Hexagonal Gd5Au9Zn3Si4 from first principles

The starting structure is that of Sc5Pt9Si7 (P-6), with Sc replaced by Gd, the Si on one of its sites replaced by Zn, and Pt replaced by Au.

VASP relaxed the atoms and the lattice in PBE+U, with PBE PAW potentials (Si, Zn, Gd, Au), a 520 eV cutoff, Gaussian smearing of 0.1 eV, U = 6 eV on Gd f and 3×3×6 k-points along the computed cell's own vectors. The spins are collinear and spin–orbit coupling is left out, so no moment has an orbital part. An atom's moment is the part within a sphere round it, so the atoms' moments needn't add up to the cell's. In a test, a search of spin orders like the one below ended with antiparallel spins for three in four known antiferromagnets, and with parallel ones for seven in eight ferromagnets.

Computing times, on virtual CPUs of a shared Intel Xeon server
Method | k-points | Work | Runs | Total CPU time
PBE+U (VASP) | 3×3×6 | 1 cell of 21 atoms, relaxed | 4 | 21 h
A total includes any relaxation, mostly from another method's geometry, and further runs for band edges, spin states, other properties or references, whose cells and meshes can differ.

The PBE+U formation energy is against the pure elements, each relaxed by the same method, and has no fitted corrections. In a test on known compounds, such values lay typically 0.05 eV per atom from measured enthalpies, and over 0.18 in one case of ten. It doesn't show whether the crystal is stable against other compounds.

The crystal is hexagonal (P-6). Its 21-atom cell in JSON:
{"lattice_angstrom": [[10.4806, 0.0, 0.0], [-5.2403, 9.0765, 0.0], [0.0, 0.0, 4.3281]], "species": ["Si", "Si", "Si", "Si", "Zn", "Zn", "Zn", "Gd", "Gd", "Gd", "Gd", "Gd", "Au", "Au", "Au", "Au", "Au", "Au", "Au", "Au", "Au"], "fractional": [[0.5607, 0.6515, 0.0], [0.3485, 0.9092, 0.0], [0.0908, 0.4393, 0.0], [0.6667, 0.3333, 0.0], [0.2242, 0.1668, 0.5], [0.8332, 0.0573, 0.5], [0.9427, 0.7758, 0.5], [0.0, 0.0, 0.0], [0.3333, 0.6667, 0.5], [0.8992, 0.4638, 0.5], [0.5646, 0.1008, 0.5], [0.5362, 0.4354, 0.5], [0.2248, 0.9166, 0.5], [0.0834, 0.3082, 0.5], [0.6918, 0.7752, 0.5], [0.3146, 0.4117, 0.0], [0.5883, 0.9029, 0.0], [0.0971, 0.6854, 0.0], [0.3807, 0.1731, 0.0], [0.8269, 0.2077, 0.0], [0.7923, 0.6193, 0.0]]}

Spin moments in μB, in the same order of atoms:
PBE+U: −0.01 −0.01 −0.01 −0.04 0.00 0.00 0.00 6.92 6.90 6.91 6.91 6.91 0.00 0.00 0.00 −0.01 −0.01 −0.01 −0.01 −0.01 −0.01

Net spin moment of the 21-atom cell: PBE+U gives 35.94 μB
Formation energy: PBE+U gives −0.611 eV/atom
Volume: PBE+U gives 19.61 Å³ per atom

In PBE+U the state given has parallel spins, and no gap or one of under 0.1 eV. Its spins started with sizes of 7 μB on Gd. The crystal was first relaxed from a start with parallel spins, and two other patterns of signs were then tried at that geometry. The first state is the one given. The nearest other had antiparallel spins that don't cancel, with a net moment of 21.51 μB for this cell, and lay within 1 meV per atom of Gd of it, above or below. So small a difference leaves the true order open. The relaxation kept the symmetry of the atoms and their starting spins. Any distortions of under 0.02 Å were then averaged out.